Computed properties of VGeSi (Fdd2)

The starting structure is that of TiSi2 (Fddd), with half of the Si replaced by Ge and Ti replaced by V in one ordered arrangement.

Method
Structure relaxed by PBEsol in the program Quantum ESPRESSO. Relaxed separately: the machine-learned potential SevenNet-l3i5.

Computing times, on virtual CPUs of a shared server
Method | k-points | One run
PBEsol (Quantum ESPRESSO) | 11×11×11 | 8.5 min on 8 CPUs
r2SCAN (VASP) | 11×11×11 | not given
SevenNet-l3i5 | n/a | under 1 s on 1 CPU
One run is the wall time to compute the 6-atom cell from scratch, at fixed geometry with those k-points, plus any analysis of its bands, orbitals and charges, which differs between methods.

The density of states is a broadened average over interpolated bands, and can be 20% or more from the value at the Fermi level itself.

Structure
The crystal is orthorhombic (Fdd2). Its primitive cell in POSCAR format:
VGeSi
1.0
0 4.2422 4.0714
2.3157 0 4.0714
2.3157 4.2422 0
Si V Ge
2 2 2
Direct
0.3362 0.3362 0.1638
0.0862 0.0862 0.9138
0.0013 0.0013 0.4987
0.7513 0.7513 0.2487
0.6625 0.6625 0.8375
0.4125 0.4125 0.5875

Stability
At 0 K, SevenNet-l3i5 finds no imaginary vibration in a supercell of 48 atoms.

Properties
Formation energy (eV/atom): PBEsol gives −0.365, SevenNet-l3i5 gives −0.298
Volume per atom (Å³): PBEsol gives 13.33, SevenNet-l3i5 gives 13.78
Bulk modulus (GPa): SevenNet-l3i5 gives 169
Density of states at E_F (states/eV per atom): PBEsol gives 0.60

It has no band gap in PBEsol, and the states at the Fermi level are mainly V d.